Relaxed structures: BaTiRuO6

Hydrostatic pressure was applied to BaTiRuO6. The atoms and the lattice relaxed at each pressure.

BaTiRuO6 (P-31m), unstable to distortion according to a learned potential, relaxed in PBEsol (Quantum ESPRESSO):
{"group": "P-31m", "cell": {"a": 5.244, "c": 11.006}, "sites": [["Ba", "2e", 0, 0, 0.2241], ["O", "6k", 0, 0.3904, 0.5925], ["O", "6k", 0, 0.4121, 0.1023], ["Ru", "2d", "1/3", "2/3", 0.5], ["Ti", "2c", "1/3", "2/3", 0]]}

BaTiRuO6 (P-31m), at 1.5 GPa, relaxed in r2SCAN (VASP):
{"group": "P-31m", "cell": {"a": 5.256, "c": 10.859}, "sites": [["Ba", "2e", 0, 0, 0.2266], ["O", "6k", 0, 0.3914, 0.5941], ["O", "6k", 0, 0.4112, 0.1033], ["Ru", "2d", "1/3", "2/3", 0.5], ["Ti", "2c", "1/3", "2/3", 0]]}

BaTiRuO6 (P-31m), at 1.5 GPa, relaxed in PBEsol (Quantum ESPRESSO):
{"group": "P-31m", "cell": {"a": 5.235, "c": 10.78}, "sites": [["Ba", "2e", 0, 0, 0.2251], ["O", "6k", 0, 0.3904, 0.5944], ["O", "6k", 0, 0.4164, 0.1048], ["Ru", "2d", "1/3", "2/3", 0.5], ["Ti", "2c", "1/3", "2/3", 0]]}

BaTiRuO6 (P-31m), at 3 GPa, relaxed in r2SCAN (VASP):
{"group": "P-31m", "cell": {"a": 5.25, "c": 10.647}, "sites": [["Ba", "2e", 0, 0, 0.2271], ["O", "6k", 0, 0.3918, 0.5959], ["O", "6k", 0, 0.4155, 0.1057], ["Ru", "2d", "1/3", "2/3", 0.5], ["Ti", "2c", "1/3", "2/3", 0]]}

BaTiRuO6 (P-31m), at 3 GPa, relaxed in PBEsol (Quantum ESPRESSO):
{"group": "P-31m", "cell": {"a": 5.23, "c": 10.542}, "sites": [["Ba", "2e", 0, 0, 0.2251], ["O", "6k", 0, 0.3907, 0.5964], ["O", "6k", 0, 0.4227, 0.1076], ["Ru", "2d", "1/3", "2/3", 0.5], ["Ti", "2c", "1/3", "2/3", 0]]}

BaTiRuO6 (P-31m), at 4.5 GPa, relaxed in r2SCAN (VASP):
{"group": "P-31m", "cell": {"a": 5.247, "c": 10.428}, "sites": [["Ba", "2e", 0, 0, 0.2267], ["O", "6k", 0, 0.3924, 0.5978], ["O", "6k", 0, 0.4212, 0.1083], ["Ru", "2d", "1/3", "2/3", 0.5], ["Ti", "2c", "1/3", "2/3", 0]]}

BaTiRuO6 (P-31m), at 4.5 GPa, relaxed in PBEsol (Quantum ESPRESSO):
{"group": "P-31m", "cell": {"a": 5.227, "c": 10.3}, "sites": [["Ba", "2e", 0, 0, 0.2242], ["O", "6k", 0, 0.391, 0.5985], ["O", "6k", 0, 0.4309, 0.1108], ["Ru", "2d", "1/3", "2/3", 0.5], ["Ti", "2c", "1/3", "2/3", 0]]}
